Crystal record: TiGeP2O (Cc)

This crystal was built from Ge2N2O (Cmc21) by replacing 50% of the Ge by Ti in an ordered pattern, then replacing N by P.

HSE06: hybrid DFT (our DFT code), gave the structure
r2SCAN: meta-GGA DFT (our DFT code), relaxed for itself
CAM-B3LYP+SOC: hybrid DFT (our DFT code), relaxed for itself

Computing times, on virtual CPUs of a shared AMD EPYC server
Method | k-points | One run
HSE06 (our DFT code) | 4×4×4 | 96 s on 2 CPUs
r2SCAN (our DFT code) | 4×4×4 | 52 s on 1 CPU
LAK (VASP) | 4×4×4 | not given
CAM-B3LYP+SOC (our DFT code) | 3×3×3 | 3 min on 8 CPUs
PBEsol+DMFT (w2dynamics) | 6×6×6 | not given
One run is the wall time to compute the 10-atom cell from scratch, at fixed geometry with those k-points, plus any analysis of its bands, orbitals and charges, which differs between methods. Semilocal runs correct the energies, forces and stresses of CAM-B3LYP+SOC (our DFT code) for a coarse k-mesh, and a single run's time leaves them out. DMFT's k-points and times are for primitive cells, which can have fewer atoms, and one run covers its bands and all the iterations of its loop.

An atom moved by 1.0 Å as the cell relaxed, so its bonds may not be those that it was built with. The CAM-B3LYP+SOC k-mesh misses a band edge, which was reached by a step of 0.29 eV along the r2SCAN bands. The formation energy's elemental references include orthorhombic P. CAM-B3LYP is a long-range-corrected hybrid that was made for molecules, and leaves out a solid's screening. CAM-B3LYP typically makes a semiconductor's gap 2.5 eV too wide. A review of the runs doubts the volume per atom, band gap and bulk modulus from WC (Quantum ESPRESSO), as this method may have relaxed the cell to another structure than the given one.

The crystal is monoclinic (Cc). Its primitive cell in POSCAR format:
TiGeP2O
1.0
5.3901 -3.3652 -0.0513
5.3901 3.3652 -0.0513
-0.0505 0 5.767
P O Ti Ge
4 2 2 2
Direct
0.9772 0.351 0.5814
0.021 0.6702 0.089
0.6702 0.021 0.589
0.351 0.9772 0.0814
0.7524 0.2413 0.0866
0.2413 0.7524 0.5866
0.9818 0.3134 0.1569
0.3134 0.9818 0.6569
0.0017 0.6901 0.4871
0.6901 0.0017 0.9871

Property | HSE06 | r2SCAN | CAM-B3LYP+SOC
Band gap (eV) | 1.38 | 0.91 | 4.09
Formation energy (eV/atom) | −0.771 | −0.808 | n/a
Volume per atom (Å³) | 20.92 | 20.53 | 22.57
Bulk modulus (GPa) | n/a | n/a | 23

WC in the program Quantum ESPRESSO disagrees on the volume per atom, giving 18.86 Å³. VdW-DF3-opt2 in the program Quantum ESPRESSO has no result, as its relaxation didn't settle in 14 steps. Local-orbital LDA in the program CP2K has no result, as its relaxation didn't settle in 14 steps. Dynamical mean-field theory (PBEsol+DMFT in w2dynamics; U = 4.6 eV and J = 0.57 eV on Ti d; a static U of 8 eV on O p and 2 eV on P p) describes the paramagnet at 600 K. Such results depend on U and J, and a gap is typically 0.6 eV off. The paramagnet is an insulator, whose states are 18% Ti d just below the gap and 72% just above. It has a gap of about 0.9 eV and no large unscreened d moment.

At 0 K, HSE06 finds no imaginary vibration at the zone centre.